Relaxed structures: Hf2SnSe4Te2

In Hf2SnSe4Te2, every Sn atom was replaced by V, Zr, W or Pt. Each began in the structure of Hf2SnSe4Te2, and the atoms and the lattice relaxed within its symmetry.

Hf2SnSe4Te2 (P3m1), relaxed in rVV10 (our DFT code):
{"group": "P3m1", "cell": {"a": 3.897, "c": 19.406}, "sites": [["Hf", "1a", 0, 0, 0.003], ["Hf", "1a", 0, 0, 0.3418], ["Se", "1b", "1/3", "2/3", 0.0826], ["Se", "1b", "1/3", "2/3", 0.4187], ["Se", "1c", "2/3", "1/3", 0.5727], ["Se", "1c", "2/3", "1/3", 0.9233], ["Sn", "1a", 0, 0, 0.6561], ["Te", "1b", "1/3", "2/3", 0.7565], ["Te", "1c", "2/3", "1/3", 0.2454]]}

Hf2SnSe4Te2 (P3m1), relaxed in r2SCAN+rVV10 (our DFT code):
{"group": "P3m1", "cell": {"a": 3.849, "c": 19.382}, "sites": [["Hf", "1a", 0, 0, 0.002], ["Hf", "1a", 0, 0, 0.3421], ["Se", "1b", "1/3", "2/3", 0.0803], ["Se", "1b", "1/3", "2/3", 0.4177], ["Se", "1c", "2/3", "1/3", 0.5764], ["Se", "1c", "2/3", "1/3", 0.9236], ["Sn", "1a", 0, 0, 0.6575], ["Te", "1b", "1/3", "2/3", 0.7533], ["Te", "1c", "2/3", "1/3", 0.2471]]}

Hf2SnSe4Te2 (P3m1), relaxed in rev-vdW-DF2 (CP2K):
{"group": "P3m1", "cell": {"a": 3.858, "c": 19.392}, "sites": [["Hf", "1a", 0, 0, 0.0032], ["Hf", "1a", 0, 0, 0.3414], ["Se", "1b", "1/3", "2/3", 0.0823], ["Se", "1b", "1/3", "2/3", 0.4179], ["Se", "1c", "2/3", "1/3", 0.5725], ["Se", "1c", "2/3", "1/3", 0.9241], ["Sn", "1a", 0, 0, 0.656], ["Te", "1b", "1/3", "2/3", 0.757], ["Te", "1c", "2/3", "1/3", 0.2455]]}

Hf2VSe4Te2 (P3m1), spin-polarized, unstable to distortion according to a learned potential, relaxed in rVV10 (our DFT code):
{"group": "P3m1", "cell": {"a": 3.773, "c": 19.099}, "sites": [["Hf", "1a", 0, 0, 0.3479], ["Hf", "1a", 0, 0, 0.9972], ["Se", "1b", "1/3", "2/3", 0.0811], ["Se", "1b", "1/3", "2/3", 0.4291], ["Se", "1c", "2/3", "1/3", 0.5847], ["Se", "1c", "2/3", "1/3", 0.9135], ["Te", "1b", "1/3", "2/3", 0.7461], ["Te", "1c", "2/3", "1/3", 0.247], ["V", "1a", 0, 0, 0.6533]]}

Hf2VSe4Te2 (P3m1), spin-polarized, unstable to distortion according to a learned potential, relaxed in r2SCAN+rVV10 (our DFT code):
{"group": "P3m1", "cell": {"a": 3.739, "c": 19.124}, "sites": [["Hf", "1a", 0, 0, 0.3477], ["Hf", "1a", 0, 0, 0.9978], ["Se", "1b", "1/3", "2/3", 0.0799], ["Se", "1b", "1/3", "2/3", 0.4269], ["Se", "1c", "2/3", "1/3", 0.5853], ["Se", "1c", "2/3", "1/3", 0.9162], ["Te", "1b", "1/3", "2/3", 0.7447], ["Te", "1c", "2/3", "1/3", 0.249], ["V", "1a", 0, 0, 0.6525]]}

Hf2ZrSe4Te2 (P3m1), relaxed in rVV10 (our DFT code):
{"group": "P3m1", "cell": {"a": 3.864, "c": 19.277}, "sites": [["Hf", "1a", 0, 0, 0.0003], ["Hf", "1a", 0, 0, 0.3431], ["Se", "1b", "1/3", "2/3", 0.0813], ["Se", "1b", "1/3", "2/3", 0.4213], ["Se", "1c", "2/3", "1/3", 0.5771], ["Se", "1c", "2/3", "1/3", 0.9194], ["Te", "1b", "1/3", "2/3", 0.7559], ["Te", "1c", "2/3", "1/3", 0.2453], ["Zr", "1a", 0, 0, 0.6564]]}

Hf2WSe4Te2 (P3m1), unstable to distortion according to a learned potential, relaxed in r2SCAN+rVV10 (our DFT code):
{"group": "P3m1", "cell": {"a": 3.697, "c": 19.223}, "sites": [["Hf", "1a", 0, 0, 0.3465], ["Hf", "1a", 0, 0, 0.9979], ["Se", "1b", "1/3", "2/3", 0.0802], ["Se", "1b", "1/3", "2/3", 0.4268], ["Se", "1c", "2/3", "1/3", 0.5813], ["Se", "1c", "2/3", "1/3", 0.9152], ["Te", "1b", "1/3", "2/3", 0.7481], ["Te", "1c", "2/3", "1/3", 0.2478], ["W", "1a", 0, 0, 0.6563]]}

Hf2PtSe4Te2 (P3m1), relaxed in rVV10 (our DFT code):
{"group": "P3m1", "cell": {"a": 3.874, "c": 18.434}, "sites": [["Hf", "1a", 0, 0, 0.3507], ["Hf", "1a", 0, 0, 0.9932], ["Pt", "1a", 0, 0, 0.6609], ["Se", "1b", "1/3", "2/3", 0.0774], ["Se", "1b", "1/3", "2/3", 0.4323], ["Se", "1c", "2/3", "1/3", 0.5881], ["Se", "1c", "2/3", "1/3", 0.9083], ["Te", "1b", "1/3", "2/3", 0.7405], ["Te", "1c", "2/3", "1/3", 0.2487]]}

Hf2PtSe4Te2 (P3m1), relaxed in r2SCAN+rVV10 (our DFT code):
{"group": "P3m1", "cell": {"a": 3.816, "c": 18.537}, "sites": [["Hf", "1a", 0, 0, 0.3506], ["Hf", "1a", 0, 0, 0.9934], ["Pt", "1a", 0, 0, 0.6608], ["Se", "1b", "1/3", "2/3", 0.0759], ["Se", "1b", "1/3", "2/3", 0.4305], ["Se", "1c", "2/3", "1/3", 0.5902], ["Se", "1c", "2/3", "1/3", 0.9103], ["Te", "1b", "1/3", "2/3", 0.7378], ["Te", "1c", "2/3", "1/3", 0.2505]]}

Hf2PtSe4Te2 (P3m1), relaxed in rev-vdW-DF2 (CP2K):
{"group": "P3m1", "cell": {"a": 3.829, "c": 18.444}, "sites": [["Hf", "1a", 0, 0, 0.3509], ["Hf", "1a", 0, 0, 0.994], ["Pt", "1a", 0, 0, 0.6589], ["Se", "1b", "1/3", "2/3", 0.0777], ["Se", "1b", "1/3", "2/3", 0.4322], ["Se", "1c", "2/3", "1/3", 0.5871], ["Se", "1c", "2/3", "1/3", 0.9098], ["Te", "1b", "1/3", "2/3", 0.74], ["Te", "1c", "2/3", "1/3", 0.2494]]}

Hf2VSe4Te2 (P3m1), held on the lattice of Hf2SnSe4Te2, spin-polarized, relaxed in rVV10 (our DFT code):
{"group": "P3m1", "cell": {"a": 3.897, "c": 19.406}, "sites": [["Hf", "1a", 0, 0, 0.3484], ["Hf", "1a", 0, 0, 0.9973], ["Se", "1b", "1/3", "2/3", 0.0775], ["Se", "1b", "1/3", "2/3", 0.4253], ["Se", "1c", "2/3", "1/3", 0.5886], ["Se", "1c", "2/3", "1/3", 0.9176], ["Te", "1b", "1/3", "2/3", 0.7423], ["Te", "1c", "2/3", "1/3", 0.2513], ["V", "1a", 0, 0, 0.6517]]}

Hf2VSe4Te2 (P3m1), held on the lattice of Hf2SnSe4Te2, spin-polarized, relaxed in r2SCAN+rVV10 (our DFT code):
{"group": "P3m1", "cell": {"a": 3.849, "c": 19.382}, "sites": [["Hf", "1a", 0, 0, 0.3482], ["Hf", "1a", 0, 0, 0.9979], ["Se", "1b", "1/3", "2/3", 0.0767], ["Se", "1b", "1/3", "2/3", 0.4238], ["Se", "1c", "2/3", "1/3", 0.5887], ["Se", "1c", "2/3", "1/3", 0.9197], ["Te", "1b", "1/3", "2/3", 0.7414], ["Te", "1c", "2/3", "1/3", 0.2527], ["V", "1a", 0, 0, 0.6509]]}
